Relaxed structures: Ti2PtSi2

One point defect at a time was put into Ti2PtSi2: Ti vacancy; Ti-on-Pt antisite; B interstitial. The perfect cell has 30 atoms. Its lattice was held, and the atoms relaxed.

A neutral Ti vacancy in Ti2PtSi2 (P4/mbm), 30-atom cell, relaxed in r2SCAN:
{"group": "Amm2", "cell": {"a": 11.479, "b": 8.763, "c": 8.763}, "sites": [["Pt", "4e", 0.5, 0.2486, 0.2494], ["Pt", "8f", 0.1748, 0.2472, 0.2514], ["Si", "2b", 0.5, 0, 0.1319], ["Si", "2b", 0.5, 0, 0.8656], ["Si", "4c", 0.1536, 0, 0.8549], ["Si", "4c", 0.1666, 0, 0.131], ["Si", "4e", 0.5, 0.1347, 0.5001], ["Si", "8f", 0.159, 0.1319, 0.5056], ["Ti", "2a", 0, 0, 0.3373], ["Ti", "4c", 0.3329, 0, 0.3387], ["Ti", "4c", 0.333, 0, 0.6658], ["Ti", "4d", 0, 0.1664, 0.0012], ["Ti", "8f", 0.3298, 0.1656, 0.997]]}

A neutral Ti vacancy in Ti2PtSi2 (P4/mbm), 30-atom cell, relaxed in PBEsol:
{"group": "Amm2", "cell": {"a": 11.381, "b": 8.738, "c": 8.738}, "sites": [["Pt", "4e", 0.5, 0.2487, 0.2495], ["Pt", "8f", 0.1744, 0.2465, 0.2519], ["Si", "2b", 0.5, 0, 0.1327], ["Si", "2b", 0.5, 0, 0.8657], ["Si", "4c", 0.1529, 0, 0.853], ["Si", "4c", 0.1667, 0, 0.1304], ["Si", "4e", 0.5, 0.135, 0.5001], ["Si", "8f", 0.1588, 0.1322, 0.5061], ["Ti", "2a", 0, 0, 0.336], ["Ti", "4c", 0.3322, 0, 0.3387], ["Ti", "4c", 0.3332, 0, 0.6661], ["Ti", "4d", 0, 0.1656, 0.0014], ["Ti", "8f", 0.3297, 0.1655, 0.997]]}

A neutral Ti vacancy in Ti2PtSi2 (P4/mbm), 30-atom cell, relaxed in r2SCAN+SOC:
{"group": "Amm2", "cell": {"a": 11.481, "b": 8.756, "c": 8.756}, "sites": [["Pt", "4e", 0.5, 0.2486, 0.2495], ["Pt", "8f", 0.1748, 0.2471, 0.2514], ["Si", "2b", 0.5, 0, 0.132], ["Si", "2b", 0.5, 0, 0.8656], ["Si", "4c", 0.1535, 0, 0.8547], ["Si", "4c", 0.1666, 0, 0.131], ["Si", "4e", 0.5, 0.1347, 0.5002], ["Si", "8f", 0.159, 0.132, 0.5056], ["Ti", "2a", 0, 0, 0.3371], ["Ti", "4c", 0.3328, 0, 0.3387], ["Ti", "4c", 0.333, 0, 0.6658], ["Ti", "4d", 0, 0.1664, 0.0013], ["Ti", "8f", 0.3298, 0.1656, 0.997]]}

A neutral Ti-on-Pt antisite in Ti2PtSi2 (P4/mbm), 30-atom cell, relaxed in r2SCAN:
{"group": "P4/m", "cell": {"a": 6.196, "c": 11.479}, "sites": [["Pt", "1c", 0.5, 0.5, 0], ["Pt", "2g", 0, 0, 0.3295], ["Pt", "2h", 0.5, 0.5, 0.3383], ["Si", "4j", 0.1331, 0.3677, 0], ["Si", "8l", 0.1339, 0.3674, 0.3313], ["Ti", "1a", 0, 0, 0], ["Ti", "4k", 0.1637, 0.6686, 0.5], ["Ti", "8l", 0.1658, 0.6674, 0.1629]]}

A neutral Ti-on-Pt antisite in Ti2PtSi2 (P4/mbm), 30-atom cell, relaxed in PBEsol:
{"group": "P4/m", "cell": {"a": 6.179, "c": 11.381}, "sites": [["Pt", "1c", 0.5, 0.5, 0], ["Pt", "2g", 0, 0, 0.3289], ["Pt", "2h", 0.5, 0.5, 0.3381], ["Si", "4j", 0.1331, 0.3673, 0], ["Si", "8l", 0.134, 0.3671, 0.3314], ["Ti", "1a", 0, 0, 0], ["Ti", "4k", 0.1637, 0.6687, 0.5], ["Ti", "8l", 0.1665, 0.6672, 0.1631]]}

A neutral Ti-on-Pt antisite in Ti2PtSi2 (P4/mbm), 30-atom cell, relaxed in r2SCAN+SOC:
{"group": "P4/m", "cell": {"a": 6.191, "c": 11.481}, "sites": [["Pt", "1c", 0.5, 0.5, 0], ["Pt", "2g", 0, 0, 0.3296], ["Pt", "2h", 0.5, 0.5, 0.3382], ["Si", "4j", 0.1331, 0.3677, 0], ["Si", "8l", 0.1339, 0.3673, 0.3314], ["Ti", "1a", 0, 0, 0], ["Ti", "4k", 0.164, 0.6686, 0.5], ["Ti", "8l", 0.166, 0.6673, 0.1629]]}

A neutral B interstitial in Ti2PtSi2 (P4/mbm), 30-atom cell, relaxed in r2SCAN:
{"group": "P4/m", "cell": {"a": 6.196, "c": 11.479}, "sites": [["B", "1c", 0.5, 0.5, 0], ["Pt", "1b", 0, 0, 0.5], ["Pt", "1d", 0.5, 0.5, 0.5], ["Pt", "2g", 0, 0, 0.1704], ["Pt", "2h", 0.5, 0.5, 0.1838], ["Si", "4k", 0.1322, 0.3678, 0.5], ["Si", "8l", 0.1271, 0.3658, 0.1693], ["Ti", "4j", 0.176, 0.6686, 0], ["Ti", "8l", 0.1668, 0.6687, 0.3352]]}

A neutral B interstitial in Ti2PtSi2 (P4/mbm), 30-atom cell, relaxed in PBEsol:
{"group": "P4/m", "cell": {"a": 6.179, "c": 11.381}, "sites": [["B", "1c", 0.5, 0.5, 0], ["Pt", "1b", 0, 0, 0.5], ["Pt", "1d", 0.5, 0.5, 0.5], ["Pt", "2g", 0, 0, 0.1699], ["Pt", "2h", 0.5, 0.5, 0.1836], ["Si", "4k", 0.1326, 0.3675, 0.5], ["Si", "8l", 0.1277, 0.3656, 0.169], ["Ti", "4j", 0.1743, 0.6693, 0], ["Ti", "8l", 0.1665, 0.6685, 0.3351]]}

A neutral B interstitial in Ti2PtSi2 (P4/mbm), 30-atom cell, relaxed in r2SCAN+SOC:
{"group": "P4/m", "cell": {"a": 6.191, "c": 11.481}, "sites": [["B", "1c", 0.5, 0.5, 0], ["Pt", "1b", 0, 0, 0.5], ["Pt", "1d", 0.5, 0.5, 0.5], ["Pt", "2g", 0, 0, 0.1706], ["Pt", "2h", 0.5, 0.5, 0.1833], ["Si", "4k", 0.1323, 0.3677, 0.5], ["Si", "8l", 0.1272, 0.3658, 0.1693], ["Ti", "4j", 0.1756, 0.669, 0], ["Ti", "8l", 0.1669, 0.6685, 0.3352]]}
